Crystal record: LuAlSn (P-6m2)

This crystal was derived from LaAlGe (P-6m2) by replacing Ge by Sn, then replacing La by Lu.

Method
Our DFT code relaxed the cell in r2SCAN, with our DFT code's soft PAW datasets, plane waves to 500 eV, Gaussian smearing of 0.1 eV. A copy was also relaxed with the hybrid HSE06 (our DFT code) and the machine-learned potential PET-OMat-S.

Computing times, on virtual CPUs of a shared AMD EPYC server
Method | k-points | One run
r2SCAN (our DFT code) | 10×10×9 | 28 s on 1 CPU
r2SCAN (VASP) | 10×10×9 | not given
SCAN (VASP) | 10×10×9 | not given
HSE06 (our DFT code) | 8×8×7 | 50 s on 2 CPUs
PET-OMat-S | n/a | under 1 s on 1 CPU
One run is the wall time to compute the 3-atom cell from scratch, at fixed geometry with those k-points, plus any analysis of its bands, orbitals and charges, which differs between methods.

The cell's proportions changed by 38% as it relaxed. A machine-learned potential finds that this structure, once disturbed, distorts and gains at least 34 meV per atom. The Fermi velocity is from interpolated bands, which at times puts it 10 to 20% too low. HSE06 tends to make a metal's bands too wide and its moments too large, so a GGA is often nearer to measurement. The density of states is a broadened average over interpolated bands, and can be 20% or more from the value at the Fermi level itself.

Structure
{"space_group": "P-6m2 (No. 187)", "abc_angstrom": [4.829, 4.829, 3.275], "angles": [90, 90, 120], "sites": [["Al", "1d", 0.3333, 0.6667, 0.5], ["Sn", "1f", 0.6667, 0.3333, 0.5], ["Lu", "1a", 0, 0, 0]]}

Properties
Property | r2SCAN | HSE06 | PET-OMat-S
Formation energy (eV/atom) | −0.329 | −0.334 | −0.356
Volume per atom (Å³) | 22.04 | 22.33 | 22.53
Density of states at E_F (states/eV per atom) | 0.52 | 0.51 | n/a
Highest phonon at Γ (cm⁻¹) | 246 | 220 | 249
Mean Fermi velocity (10⁵ m/s) | 6.5 | 6.2 | n/a

It has no band gap in r2SCAN. It has none in HSE06 either. With 13×13×12 k-points in place of 10×10×9, r2SCAN gives a mean Fermi velocity of 7.4 × 10⁵ m/s. GAM in the program VASP has no result, as it relaxes the parent to another structure.

Stability
At 0 K, r2SCAN finds no imaginary vibration at the zone centre, though PBEsol in our DFT code finds almost no stiffness against one strain.